Relaxed structures: BaSr2Ca3

Biaxial strain was applied to BaSr2Ca3 in the (100) plane. Positive strain is tensile. The atoms and the rest of the lattice relaxed, so that the only stress is the imposed one.

BaSr2Ca3 (P4/mmm), relaxed in r2SCAN:
{"group": "P4/mmm", "cell": {"a": 4.757, "c": 13.563}, "sites": [["Ba", "1a", 0, 0, 0], ["Ca", "1d", 0.5, 0.5, 0.5], ["Ca", "2h", 0.5, 0.5, 0.1774], ["Sr", "2g", 0, 0, 0.3377]]}

BaSr2Ca3 (P4/mmm), relaxed in r2SCAN+D3(BJ):
{"group": "P4/mmm", "cell": {"a": 4.722, "c": 13.425}, "sites": [["Ba", "1a", 0, 0, 0], ["Ca", "1d", 0.5, 0.5, 0.5], ["Ca", "2h", 0.5, 0.5, 0.1765], ["Sr", "2g", 0, 0, 0.3374]]}

BaSr2Ca3 (P4/mmm), relaxed in HSE06:
{"group": "P4/mmm", "cell": {"a": 4.801, "c": 13.605}, "sites": [["Ba", "1a", 0, 0, 0], ["Ca", "1d", 0.5, 0.5, 0.5], ["Ca", "2h", 0.5, 0.5, 0.1777], ["Sr", "2g", 0, 0, 0.3378]]}

BaSr2Ca3 (P4/mmm), -2% biaxial strain in the (100) plane, relaxed in r2SCAN:
{"group": "Pmmm", "cell": {"a": 4.661, "b": 4.946, "c": 13.292}, "sites": [["Ba", "1a", 0, 0, 0], ["Ca", "1h", 0.5, 0.5, 0.5], ["Ca", "2t", 0.5, 0.5, 0.1765], ["Sr", "2q", 0, 0, 0.3372]]}

BaSr2Ca3 (P4/mmm), -2% biaxial strain in the (100) plane, relaxed in PBEsol:
{"group": "Pmmm", "cell": {"a": 4.5, "b": 4.779, "c": 13.083}, "sites": [["Ba", "1a", 0, 0, 0], ["Ca", "1h", 0.5, 0.5, 0.5], ["Ca", "2t", 0.5, 0.5, 0.1737], ["Sr", "2q", 0, 0, 0.3359]]}

BaSr2Ca3 (P4/mmm), -2% biaxial strain in the (100) plane, relaxed in r2SCAN+D3(BJ):
{"group": "Pmmm", "cell": {"a": 4.627, "b": 4.91, "c": 13.157}, "sites": [["Ba", "1a", 0, 0, 0], ["Ca", "1h", 0.5, 0.5, 0.5], ["Ca", "2t", 0.5, 0.5, 0.1757], ["Sr", "2q", 0, 0, 0.337]]}

BaSr2Ca3 (P4/mmm), -2% biaxial strain in the (100) plane, relaxed in HSE06:
{"group": "Pmmm", "cell": {"a": 4.703, "b": 4.982, "c": 13.34}, "sites": [["Ba", "1a", 0, 0, 0], ["Ca", "1h", 0.5, 0.5, 0.5], ["Ca", "2t", 0.5, 0.5, 0.1765], ["Sr", "2q", 0, 0, 0.3369]]}

BaSr2Ca3 (P4/mmm), -1% biaxial strain in the (100) plane, relaxed in r2SCAN:
{"group": "Pmmm", "cell": {"a": 4.709, "b": 4.85, "c": 13.428}, "sites": [["Ba", "1a", 0, 0, 0], ["Ca", "1h", 0.5, 0.5, 0.5], ["Ca", "2t", 0.5, 0.5, 0.1769], ["Sr", "2q", 0, 0, 0.3375]]}

BaSr2Ca3 (P4/mmm), -1% biaxial strain in the (100) plane, relaxed in PBEsol:
{"group": "Pmmm", "cell": {"a": 4.546, "b": 4.683, "c": 13.216}, "sites": [["Ba", "1a", 0, 0, 0], ["Ca", "1h", 0.5, 0.5, 0.5], ["Ca", "2t", 0.5, 0.5, 0.1739], ["Sr", "2q", 0, 0, 0.3359]]}

BaSr2Ca3 (P4/mmm), -1% biaxial strain in the (100) plane, relaxed in r2SCAN+D3(BJ):
{"group": "Pmmm", "cell": {"a": 4.675, "b": 4.815, "c": 13.292}, "sites": [["Ba", "1a", 0, 0, 0], ["Ca", "1h", 0.5, 0.5, 0.5], ["Ca", "2t", 0.5, 0.5, 0.176], ["Sr", "2q", 0, 0, 0.3371]]}

BaSr2Ca3 (P4/mmm), -1% biaxial strain in the (100) plane, relaxed in HSE06:
{"group": "Pmmm", "cell": {"a": 4.751, "b": 4.89, "c": 13.476}, "sites": [["Ba", "1a", 0, 0, 0], ["Ca", "1h", 0.5, 0.5, 0.5], ["Ca", "2t", 0.5, 0.5, 0.1772], ["Sr", "2q", 0, 0, 0.3374]]}

BaSr2Ca3 (P4/mmm), +1% biaxial strain in the (100) plane, relaxed in r2SCAN:
{"group": "Pmmm", "cell": {"a": 4.666, "b": 4.804, "c": 13.699}, "sites": [["Ba", "1a", 0, 0, 0], ["Ca", "1h", 0.5, 0.5, 0.5], ["Ca", "2t", 0.5, 0.5, 0.1779], ["Sr", "2q", 0, 0, 0.3381]]}

BaSr2Ca3 (P4/mmm), +1% biaxial strain in the (100) plane, relaxed in PBEsol:
{"group": "Pmmm", "cell": {"a": 4.509, "b": 4.638, "c": 13.483}, "sites": [["Ba", "1a", 0, 0, 0], ["Ca", "1h", 0.5, 0.5, 0.5], ["Ca", "2t", 0.5, 0.5, 0.1744], ["Sr", "2q", 0, 0, 0.3361]]}

BaSr2Ca3 (P4/mmm), +1% biaxial strain in the (100) plane, relaxed in r2SCAN+D3(BJ):
{"group": "Pmmm", "cell": {"a": 4.632, "b": 4.769, "c": 13.56}, "sites": [["Ba", "1a", 0, 0, 0], ["Ca", "1h", 0.5, 0.5, 0.5], ["Ca", "2t", 0.5, 0.5, 0.1771], ["Sr", "2q", 0, 0, 0.3377]]}

BaSr2Ca3 (P4/mmm), +1% biaxial strain in the (100) plane, relaxed in HSE06:
{"group": "Pmmm", "cell": {"a": 4.718, "b": 4.847, "c": 13.748}, "sites": [["Ba", "1a", 0, 0, 0], ["Ca", "1h", 0.5, 0.5, 0.5], ["Ca", "2t", 0.5, 0.5, 0.178], ["Sr", "2q", 0, 0, 0.3381]]}

BaSr2Ca3 (P4/mmm), +2% biaxial strain in the (100) plane, relaxed in r2SCAN:
{"group": "Pmmm", "cell": {"a": 4.587, "b": 4.852, "c": 13.835}, "sites": [["Ba", "1a", 0, 0, 0], ["Ca", "1h", 0.5, 0.5, 0.5], ["Ca", "2t", 0.5, 0.5, 0.1786], ["Sr", "2q", 0, 0, 0.3384]]}

BaSr2Ca3 (P4/mmm), +2% biaxial strain in the (100) plane, relaxed in PBEsol:
{"group": "Pmmm", "cell": {"a": 4.44, "b": 4.684, "c": 13.617}, "sites": [["Ba", "1a", 0, 0, 0], ["Ca", "1h", 0.5, 0.5, 0.5], ["Ca", "2t", 0.5, 0.5, 0.1748], ["Sr", "2q", 0, 0, 0.3364]]}

BaSr2Ca3 (P4/mmm), +2% biaxial strain in the (100) plane, relaxed in r2SCAN+D3(BJ):
{"group": "Pmmm", "cell": {"a": 4.553, "b": 4.816, "c": 13.694}, "sites": [["Ba", "1a", 0, 0, 0], ["Ca", "1h", 0.5, 0.5, 0.5], ["Ca", "2t", 0.5, 0.5, 0.1778], ["Sr", "2q", 0, 0, 0.3381]]}

BaSr2Ca3 (P4/mmm), +2% biaxial strain in the (100) plane, relaxed in HSE06:
{"group": "Pmmm", "cell": {"a": 4.628, "b": 4.895, "c": 13.885}, "sites": [["Ba", "1a", 0, 0, 0], ["Ca", "1h", 0.5, 0.5, 0.5], ["Ca", "2t", 0.5, 0.5, 0.178], ["Sr", "2q", 0, 0, 0.3382]]}

BaSr2Ca3 (P4/mmm), +2% biaxial strain in the (100) plane, other dimensions held, relaxed in r2SCAN:
{"group": "Pmmm", "cell": {"a": 4.756, "b": 4.852, "c": 13.835}, "sites": [["Ba", "1a", 0, 0, 0], ["Ca", "1h", 0.5, 0.5, 0.5], ["Ca", "2t", 0.5, 0.5, 0.1791], ["Sr", "2q", 0, 0, 0.3386]]}

BaSr2Ca3 (P4/mmm), +2% biaxial strain in the (100) plane, other dimensions held, relaxed in PBEsol:
{"group": "Pmmm", "cell": {"a": 4.592, "b": 4.684, "c": 13.617}, "sites": [["Ba", "1a", 0, 0, 0], ["Ca", "1h", 0.5, 0.5, 0.5], ["Ca", "2t", 0.5, 0.5, 0.1752], ["Sr", "2q", 0, 0, 0.3366]]}

BaSr2Ca3 (P4/mmm), +2% biaxial strain in the (100) plane, other dimensions held, relaxed in r2SCAN+D3(BJ):
{"group": "Pmmm", "cell": {"a": 4.722, "b": 4.816, "c": 13.694}, "sites": [["Ba", "1a", 0, 0, 0], ["Ca", "1h", 0.5, 0.5, 0.5], ["Ca", "2t", 0.5, 0.5, 0.1783], ["Sr", "2q", 0, 0, 0.3382]]}

BaSr2Ca3 (P4/mmm), +2% biaxial strain in the (100) plane, other dimensions held, relaxed in HSE06:
{"group": "Pmmm", "cell": {"a": 4.799, "b": 4.895, "c": 13.885}, "sites": [["Ba", "1a", 0, 0, 0], ["Ca", "1h", 0.5, 0.5, 0.5], ["Ca", "2t", 0.5, 0.5, 0.1789], ["Sr", "2q", 0, 0, 0.3382]]}
